Relaxed structures: RhSbSe

In RhSbSe, one Sb atom in 16 was replaced by Ge, Sn or Pb. All runs used one cell of 48 atoms, in which the atoms and the lattice relaxed.

Ge substituting for Sb in RhSbSe (P213), 1 in 16, relaxed in r2SCAN:
{"group": "R3", "cell": {"a": 17.546, "c": 10.781}, "sites": [["Ge", "3a", 0, 0, 0.6267], ["Rh", "3a", 0, 0, 0.254], ["Rh", "9b", 0.0001, 0.4999, 0.2541], ["Rh", "9b", 0.0011, 0.7527, 0.2491], ["Rh", "9b", 0.0015, 0.2529, 0.2492], ["Rh", "9b", 0.0803, 0.9156, 0.9148], ["Rh", "9b", 0.1638, 0.0846, 0.5824], ["Sb", "9b", 0.0005, 0.5001, 0.6279], ["Sb", "9b", 0.042, 0.2069, 0.4579], ["Sb", "9b", 0.0428, 0.7075, 0.4575], ["Sb", "9b", 0.1255, 0.0011, 0.1236], ["Sb", "9b", 0.1668, 0.4588, 0.457], ["Se", "3a", 0, 0, 0.8634], ["Se", "9b", 0.0018, 0.8769, 0.3768], ["Se", "9b", 0.0027, 0.3764, 0.3767], ["Se", "9b", 0.0408, 0.8326, 0.7094], ["Se", "9b", 0.1666, 0.3335, 0.2059], ["Se", "9b", 0.1691, 0.7098, 0.7097]]}

Ge substituting for Sb in RhSbSe (P213), 1 in 16, relaxed in PBEsol:
{"group": "R3", "cell": {"a": 17.38, "c": 10.685}, "sites": [["Ge", "3a", 0, 0, 0.6241], ["Rh", "3a", 0, 0, 0.2564], ["Rh", "9b", 0.0001, 0.4999, 0.2567], ["Rh", "9b", 0.0019, 0.7545, 0.2482], ["Rh", "9b", 0.0023, 0.2547, 0.2483], ["Rh", "9b", 0.0785, 0.9146, 0.9141], ["Rh", "9b", 0.1648, 0.0864, 0.5815], ["Sb", "9b", 0.0002, 0.125, 0.1242], ["Sb", "9b", 0.0005, 0.5002, 0.6261], ["Sb", "9b", 0.0414, 0.2076, 0.4585], ["Sb", "9b", 0.0421, 0.7081, 0.458], ["Sb", "9b", 0.1681, 0.4595, 0.4576], ["Se", "3a", 0, 0, 0.8638], ["Se", "9b", 0.0012, 0.8765, 0.3765], ["Se", "9b", 0.002, 0.3761, 0.3765], ["Se", "9b", 0.0412, 0.8333, 0.709], ["Se", "9b", 0.1669, 0.3338, 0.2071], ["Se", "9b", 0.1685, 0.7094, 0.7095]]}

Sn substituting for Sb in RhSbSe (P213), 1 in 16, relaxed in r2SCAN:
{"group": "R3", "cell": {"a": 17.604, "c": 10.783}, "sites": [["Rh", "3a", 0, 0, 0.2548], ["Rh", "9b", 0.0001, 0.4999, 0.2541], ["Rh", "9b", 0.001, 0.7528, 0.2488], ["Rh", "9b", 0.0011, 0.2523, 0.2489], ["Rh", "9b", 0.0806, 0.9156, 0.9154], ["Rh", "9b", 0.1704, 0.0878, 0.5807], ["Sb", "9b", 0.0007, 0.5004, 0.6271], ["Sb", "9b", 0.0417, 0.2075, 0.4581], ["Sb", "9b", 0.0425, 0.7077, 0.4577], ["Sb", "9b", 0.1255, 0.0015, 0.1242], ["Sb", "9b", 0.1659, 0.4578, 0.4568], ["Se", "3a", 0, 0, 0.8727], ["Se", "9b", 0.002, 0.8762, 0.3772], ["Se", "9b", 0.0023, 0.3761, 0.3765], ["Se", "9b", 0.0026, 0.5012, 0.8716], ["Se", "9b", 0.0401, 0.8314, 0.7092], ["Se", "9b", 0.1691, 0.7096, 0.7096], ["Sn", "3a", 0, 0, 0.6251]]}

Sn substituting for Sb in RhSbSe (P213), 1 in 16, relaxed in PBEsol:
{"group": "R3", "cell": {"a": 17.445, "c": 10.676}, "sites": [["Rh", "3a", 0, 0, 0.2574], ["Rh", "9b", 0.0001, 0.4999, 0.2567], ["Rh", "9b", 0.0017, 0.7546, 0.2479], ["Rh", "9b", 0.0018, 0.254, 0.2481], ["Rh", "9b", 0.0788, 0.9146, 0.9146], ["Rh", "9b", 0.1714, 0.0898, 0.5798], ["Sb", "9b", 0.0008, 0.5004, 0.6252], ["Sb", "9b", 0.0411, 0.2081, 0.4588], ["Sb", "9b", 0.0417, 0.7082, 0.4584], ["Sb", "9b", 0.1249, 0.0002, 0.1249], ["Sb", "9b", 0.1672, 0.4586, 0.4575], ["Se", "3a", 0, 0, 0.8733], ["Se", "9b", 0.0013, 0.8758, 0.3766], ["Se", "9b", 0.0018, 0.3758, 0.3762], ["Se", "9b", 0.0024, 0.5011, 0.8728], ["Se", "9b", 0.0405, 0.8321, 0.7089], ["Se", "9b", 0.1685, 0.7093, 0.7092], ["Sn", "3a", 0, 0, 0.6226]]}

Pb substituting for Sb in RhSbSe (P213), 1 in 16, relaxed in r2SCAN:
{"group": "R3", "cell": {"a": 17.63, "c": 10.786}, "sites": [["Pb", "3a", 0, 0, 0.6216], ["Rh", "3a", 0, 0, 0.2554], ["Rh", "9b", 0.0001, 0.4999, 0.2542], ["Rh", "9b", 0.001, 0.2522, 0.2487], ["Rh", "9b", 0.0011, 0.7529, 0.2487], ["Rh", "9b", 0.0807, 0.9158, 0.9157], ["Rh", "9b", 0.174, 0.0895, 0.5801], ["Sb", "9b", 0.0008, 0.5004, 0.6265], ["Sb", "9b", 0.0416, 0.208, 0.4581], ["Sb", "9b", 0.0425, 0.7077, 0.4579], ["Sb", "9b", 0.1254, 0.0017, 0.1245], ["Sb", "9b", 0.1654, 0.4572, 0.4569], ["Se", "3a", 0, 0, 0.8768], ["Se", "9b", 0.0021, 0.376, 0.3765], ["Se", "9b", 0.0022, 0.8759, 0.3776], ["Se", "9b", 0.0035, 0.5015, 0.871], ["Se", "9b", 0.0397, 0.8309, 0.7093], ["Se", "9b", 0.1691, 0.7095, 0.7097]]}

Pb substituting for Sb in RhSbSe (P213), 1 in 16, relaxed in PBEsol:
{"group": "R3", "cell": {"a": 17.472, "c": 10.674}, "sites": [["Pb", "3a", 0, 0, 0.6198], ["Rh", "3a", 0, 0, 0.2582], ["Rh", "9b", 0.0001, 0.4999, 0.2569], ["Rh", "9b", 0.0016, 0.2538, 0.2479], ["Rh", "9b", 0.0018, 0.7547, 0.2479], ["Rh", "9b", 0.0789, 0.9148, 0.9147], ["Rh", "9b", 0.1747, 0.0914, 0.5792], ["Sb", "9b", 0.0009, 0.5005, 0.6245], ["Sb", "9b", 0.041, 0.2085, 0.4589], ["Sb", "9b", 0.0416, 0.7083, 0.4587], ["Sb", "9b", 0.1248, 0.0004, 0.1252], ["Sb", "9b", 0.1668, 0.458, 0.4576], ["Se", "3a", 0, 0, 0.8776], ["Se", "9b", 0.0014, 0.8754, 0.3769], ["Se", "9b", 0.0016, 0.3757, 0.3761], ["Se", "9b", 0.0035, 0.5015, 0.8721], ["Se", "9b", 0.0401, 0.8315, 0.7089], ["Se", "9b", 0.1685, 0.7092, 0.7092]]}
